Relaxed structures: Sn4S3Se

In Sn4S3Se at 1.5 GPa, every Sn atom was replaced by Zn, Ge, Cd or Hg. Each began in the structure of Sn4S3Se, and the atoms and the lattice relaxed at 1.5 GPa within its symmetry.

Zn4S3Se (R-3m), at 1.5 GPa, relaxed in PBE (VASP):
{"group": "R-3m", "cell": {"a": 3.626, "c": 35.854}, "sites": [["S", "3b", 0, 0, 0.5], ["S", "6c", 0, 0, 0.2482], ["Se", "3a", 0, 0, 0], ["Zn", "6c", 0, 0, 0.1263], ["Zn", "6c", 0, 0, 0.3787]]}

Ge4S3Se (R-3m), at 1.5 GPa, relaxed in PBE (VASP):
{"group": "R-3m", "cell": {"a": 3.854, "c": 37.74}, "sites": [["Ge", "6c", 0, 0, 0.1259], ["Ge", "6c", 0, 0, 0.3777], ["S", "3b", 0, 0, 0.5], ["S", "6c", 0, 0, 0.2482], ["Se", "3a", 0, 0, 0]]}

Cd4S3Se (R-3m), at 1.5 GPa, relaxed in PBE (VASP):
{"group": "R-3m", "cell": {"a": 3.906, "c": 38.348}, "sites": [["Cd", "6c", 0, 0, 0.1259], ["Cd", "6c", 0, 0, 0.3776], ["S", "3b", 0, 0, 0.5], ["S", "6c", 0, 0, 0.2483], ["Se", "3a", 0, 0, 0]]}
